Crystal record: Sr2Pd2SbAs (C2/m)

Sr2Pd2SbAs was derived from SrPdP (P63/mmc) by replacing P by Sb, then replacing 50% of the Sb by As in an ordered pattern.

Method
Our DFT code relaxed the cell in r2SCAN, with our DFT code's soft PAW datasets, plane waves to 500 eV, Gaussian smearing of 0.1 eV. A copy was also relaxed with the hybrid HSE06 (our DFT code) and PBEsol (our DFT code).

Computing times, on virtual CPUs of a shared AMD EPYC server
Method | k-points | One run
r2SCAN (our DFT code) | 7×7×7 | 3 min on 2 CPUs
PBEsol (our DFT code) | 7×7×7 | 1.8 min on 2 CPUs
r2SCAN+rVV10 (our DFT code) | 7×7×7 | 95 s on 2 CPUs
HSE06 (our DFT code) | 7×7×7 | 73 s on 16 CPUs
One run is the wall time to compute the 12-atom cell from scratch, at fixed geometry with those k-points, plus any analysis of its bands, orbitals and charges, which differs between methods.

HSE06 tends to make a metal's bands too wide and its moments too large, so a GGA is often nearer to measurement. The density of states is a broadened average over interpolated bands, and can be 20% or more from the value at the Fermi level itself.

Properties
Formation energy (eV/atom): r2SCAN gives −1.047, HSE06 gives −1.078, PBEsol gives −0.923
Volume per atom (Å³): r2SCAN gives 25.57, HSE06 gives 25.62, PBEsol gives 24.81
Bulk modulus (GPa): PBEsol gives 65
Density of states within 0.4 eV of E_F (states/eV per atom): r2SCAN gives 0.58, HSE06 gives 0.41, PBEsol gives 0.63

It has no band gap in r2SCAN. It has none in HSE06 either. With 9×9×9 k-points in place of 7×7×7, r2SCAN gives a density of states within 0.4 eV of E_F of 0.64 states/eV per atom. VdW-DF2 in the program VASP disagrees on the volume per atom, giving 28.02 Å³.

Stability
At 0 K, r2SCAN finds no imaginary vibration at the zone centre. Its r2SCAN energy of mixing from SrPdSb and SrPdAs in the P63/mmc structure is +7 meV/atom.

Structure
The crystal is monoclinic (C2/m). Its primitive cell in fractional coordinates:
a, b, c = 4.404, 7.617, 10.146 Å; α, β, γ = 111.98°, 102.53°, 90°
As 0.6234 0.9498 0.2467
As 0.3766 0.0502 0.7533
Sb 0.127 0.4629 0.254
Sb 0.873 0.5371 0.746
Sr 0 0 0
Sr 0.5 0.5 0
Sr 0.752 0.7652 0.504
Sr 0.248 0.2348 0.496
Pd 0.8759 0.196 0.7518
Pd 0.3745 0.7243 0.7489
Pd 0.1241 0.804 0.2482
Pd 0.6255 0.2757 0.2511